Computed properties of Cu3P2 (P42/nmc)

This crystal was built from Zn3P2 (P42/nmc) by replacing Zn by Cu.

How was it computed?
PBEsol: plane-wave DFT (Quantum ESPRESSO), gave the structure
MACE-MPA-0: machine-learned potential, relaxed for itself

Computing times, on virtual CPUs of a shared Intel Xeon server
Method | k-points | One run
PBEsol (Quantum ESPRESSO) | 4×4×3 | 20 min on 16 CPUs
r2SCAN (VASP) | 4×4×3 | not given
HSE06 (VASP) | 2×2×2 | not given
MACE-MPA-0 | n/a | 1 s on 1 CPU
One run is the wall time to compute the 40-atom cell from scratch, at fixed geometry with those k-points, plus any analysis of its bands, orbitals and charges, which differs between methods.

The formation energy's elemental references include orthorhombic P. The density of states is a broadened average over interpolated bands, and can be 20% or more from the value at the Fermi level itself.

Where are the atoms?
The crystal is tetragonal, P42/nmc (No. 137, origin choice 1), with a = 7.471 Å, c = 10.514 Å. Its sites are P 4c (0, 0, 0.2436), 4d (0, 1/2, 0.2375), 8f (0.244, 0.244, 0); Cu 8g (0.246, 0, 0.3787), 8g (0, 0.253, 0.3707), 8g (0.253, 0, 0.1277).

What is known of its stability?
At 0 K, MACE-MPA-0 finds no imaginary vibration at the zone centre.

What does the calculation predict?
Formation energy (eV/atom): PBEsol gives 0.005, MACE-MPA-0 gives 0.022
Volume per atom (Å³): PBEsol gives 14.67, MACE-MPA-0 gives 15.89
Bulk modulus (GPa): MACE-MPA-0 gives 86
Density of states within 0.4 eV of E_F (states/eV per atom): PBEsol gives 0.50

It has no band gap in PBEsol, and the states at the Fermi level are mainly P p and Cu d.